Relaxed structures: CdZnTe2

The amount of In in CdZnTe2 was varied, by putting it in place of one Cd atom in cells of 36 and 16 atoms. In each cell the atoms and the lattice relaxed.

In substituting for Cd in CdZnTe2 (P3m1), 11.1% In, relaxed in r2SCAN (our DFT code):
{"group": "R3m", "cell": {"a": 13.421, "c": 22.271}, "sites": [["Cd", "3a", 0, 0, 0.224], ["Cd", "3a", 0, 0, 0.5572], ["Cd", "18c", 0.0001, 0.3343, 0.8912], ["In", "3a", 0, 0, 0.8915], ["Te", "3a", 0, 0, 0.024], ["Te", "3a", 0, 0, 0.3514], ["Te", "3a", 0, 0, 0.6845], ["Te", "9b", 0.2201, 0.4402, 0.5061], ["Te", "9b", 0.2219, 0.4438, 0.8421], ["Te", "9b", 0.222, 0.111, 0.508], ["Te", "18c", 0.0001, 0.3329, 0.0182], ["Zn", "9b", 0.221, 0.442, 0.7229], ["Zn", "9b", 0.2217, 0.1109, 0.3883], ["Zn", "9b", 0.2218, 0.4436, 0.3862]]}

In substituting for Cd in CdZnTe2 (P3m1), 11.1% In, relaxed in PBEsol (VASP):
{"group": "R3m", "cell": {"a": 13.356, "c": 21.908}, "sites": [["Cd", "3a", 0, 0, 0.2241], ["Cd", "3a", 0, 0, 0.5584], ["Cd", "18c", 0.0013, 0.3312, 0.2247], ["In", "3a", 0, 0, 0.8886], ["Te", "3a", 0, 0, 0.0202], ["Te", "3a", 0, 0, 0.3521], ["Te", "3a", 0, 0, 0.6864], ["Te", "9b", 0.2195, 0.439, 0.5082], ["Te", "9b", 0.2211, 0.1106, 0.5087], ["Te", "9b", 0.2217, 0.1108, 0.1744], ["Te", "18c", 0.0007, 0.334, 0.0191], ["Zn", "9b", 0.221, 0.4421, 0.7203], ["Zn", "9b", 0.2213, 0.1106, 0.3879], ["Zn", "9b", 0.222, 0.444, 0.3863]]}

In substituting for Cd in CdZnTe2 (P3m1), 25% In, relaxed in r2SCAN (our DFT code):
16
Lattice="-4.4643 0.0422 -7.5277 4.4643 0.0422 -7.5277 4.4643 -7.722 0.0439" pbc="T T T"
Te 2.269 -1.256 -12.162
Te 4.464 -5.136 -11.923
Zn 0 -2.494 -11.379
Zn 2.21 -6.421 -11.25
Te 0 -2.405 -8.722
Te 2.229 -6.393 -8.589
Te 6.699 -6.393 -8.589
Te 4.464 -2.52 -8.56
Cd 4.464 -5.11 -7.461
Cd -2.226 -1.227 -7.469
Cd 2.226 -1.227 -7.469
In 0 -4.987 -7.385
Te 4.464 -5.149 -4.604
Te 2.195 -1.298 -4.634
Zn 2.254 -6.463 -3.722
Zn 0 -2.584 -3.701

In substituting for Cd in CdZnTe2 (P3m1), 25% In, relaxed in PBEsol (VASP):
16
Lattice="-4.4357 0.0228 -7.426 4.4357 0.0228 -7.426 4.4357 -7.677 0.0237" pbc="T T T"
Te 2.244 -1.266 -11.979
Te 4.436 -5.105 -11.832
Zn 0 -2.505 -11.213
Zn 2.212 -6.396 -11.134
Te 0 -2.401 -8.571
Te 2.25 -6.4 -8.49
Te 6.621 -6.4 -8.49
Te 4.436 -2.542 -8.459
In 0 -5.012 -7.36
Cd -2.234 -1.257 -7.354
Cd 2.234 -1.257 -7.354
Cd 4.436 -5.097 -7.344
Te 2.192 -1.289 -4.553
Te 4.436 -5.119 -4.525
Zn 2.224 -6.419 -3.708
Zn 0 -2.563 -3.686
